Crystal record: Ti4CrMoPt2 (P4/mmm)

This crystal was built from Ti2CrCo (P4/mmm) by making a 1 + 1 superlattice of Cr and Mo (110) planes, then replacing Co by Pt.

How was it computed?
The geometry is from r2SCAN (our DFT code, 500 eV cutoff) under symmetry constraints. Values from the hybrid HSE06 (our DFT code) and PBEsol (our DFT code) follow a separate relaxation.

Computing times, on virtual CPUs of a shared AMD EPYC server
Method | k-points | One run
r2SCAN (our DFT code) | 9×9×6 | 59 s on 1 CPU
PBEsol (our DFT code) | 9×9×6 | 36 s on 1 CPU
LAK (VASP) | 9×9×6 | not given
MS-B86bl (VASP) | 9×9×6 | not given
HSE06 (our DFT code) | 7×7×5 | 62 s on 4 CPUs
One run is the wall time to compute the 8-atom cell from scratch, at fixed geometry with those k-points, plus any analysis of its bands, orbitals and charges, which differs between methods.

The properties listed below are for a state with no moment on Cr. HSE06 tends to make a metal's bands too wide and its moments too large, so a GGA is often nearer to measurement. The density of states is a broadened average over interpolated bands, and can be 20% or more from the value at the Fermi level itself. A review of the runs doubts the formation energy and density of states from r2SCAN (our DFT code), LAK (VASP), MS-B86bl (VASP) and HSE06 (our DFT code), as a missing or small moment may come from starting with too little spin, or none.

What does the calculation predict?
Formation energy (eV/atom): r2SCAN gives −0.582, HSE06 gives −0.522, PBEsol gives −0.576
Volume per atom (Å³): r2SCAN gives 15.09, HSE06 gives 14.99, PBEsol gives 14.76
Bulk modulus (GPa): r2SCAN gives 195, PBEsol gives 200
Density of states at E_F (states/eV per atom): r2SCAN gives 0.67, HSE06 gives 0.45, PBEsol gives 0.71
Shear modulus (GPa): r2SCAN gives 59, PBEsol gives 67
Debye temperature from elasticity (K): r2SCAN gives 329, PBEsol gives 350

It has no band gap in r2SCAN, and the states at the Fermi level are mainly Ti d and Cr d. It has none in HSE06 either.

What is known of its stability?
At 0 K, PBEsol finds no imaginary vibration at the zone centre, though HSE06 finds it unstable against strain.

Where are the atoms?
The crystal is tetragonal (P4/mmm). Its primitive cell in extended XYZ format, in Å:
8
Lattice="0 4.4241 0 0 0 4.4241 6.1696 0 0" pbc="T T T"
Ti 4.706 0 0
Ti 4.706 2.212 2.212
Ti 1.464 0 0
Ti 1.464 2.212 2.212
Mo 0 2.212 0
Cr 0 0 2.212
Pt 3.085 2.212 0
Pt 3.085 0 2.212